Relaxed structures: MgCdIn4S8

In MgCdIn4S8, a fraction x of the In atoms was replaced by Al. Every composition used one cell of 14 atoms with 4 of these sites, and the atoms and the lattice relaxed.

MgCdAlIn3S8 (R3m), relaxed in PBE (VASP):
{"group": "R3m", "cell": {"a": 7.653, "c": 18.597}, "sites": [["Al", "3a", 0, 0, 0.3758], ["Cd", "3a", 0, 0, 0.999], ["In", "9b", 0.1673, 0.3347, 0.2082], ["Mg", "3a", 0, 0, 0.75], ["S", "3a", 0, 0, 0.135], ["S", "3a", 0, 0, 0.6175], ["S", "9b", 0.0302, 0.5151, 0.1216], ["S", "9b", 0.1851, 0.3701, 0.9611]]}

MgCdAl2In2S8 (Imm2), relaxed in PBE (VASP):
{"group": "Imm2", "cell": {"a": 7.422, "b": 7.571, "c": 10.692}, "sites": [["Al", "4c", 0.2486, 0, 0.6243], ["Cd", "2a", 0, 0, 0.0027], ["In", "4d", 0, 0.2493, 0.3754], ["Mg", "2b", 0, 0.5, 0.7497], ["S", "4c", 0.2376, 0.5, 0.352], ["S", "4c", 0.2422, 0, 0.3951], ["S", "4d", 0, 0.2209, 0.6231], ["S", "4d", 0, 0.2844, 0.1289]]}

MgCdAl3InS8 (R3m), relaxed in PBE (VASP):
{"group": "R3m", "cell": {"a": 7.345, "c": 18.407}, "sites": [["Al", "9b", 0.0018, 0.5009, 0.1252], ["Cd", "3a", 0, 0, 0.998], ["In", "3a", 0, 0, 0.6248], ["Mg", "3a", 0, 0, 0.2505], ["S", "3a", 0, 0, 0.3866], ["S", "3a", 0, 0, 0.8609], ["S", "9b", 0.0286, 0.5143, 0.3862], ["S", "9b", 0.1779, 0.3557, 0.1983]]}

MgCdAl4S8 (F-43m), relaxed in r2SCAN (VASP):
{"group": "F-43m", "cell": {"a": 10.234}, "sites": [["Al", "16e", 0.1245, 0.1245, 0.6245], ["Cd", "4a", 0, 0, 0], ["Mg", "4c", 0.25, 0.25, 0.25], ["S", "16e", 0.1131, 0.1131, 0.3869], ["S", "16e", 0.1395, 0.1395, 0.8605]]}

MgCdAl4S8 (F-43m), relaxed in PBE (VASP):
{"group": "F-43m", "cell": {"a": 10.304}, "sites": [["Al", "16e", 0.1245, 0.1245, 0.6245], ["Cd", "4a", 0, 0, 0], ["Mg", "4c", 0.25, 0.25, 0.25], ["S", "16e", 0.1129, 0.1129, 0.3871], ["S", "16e", 0.1396, 0.1396, 0.8604]]}
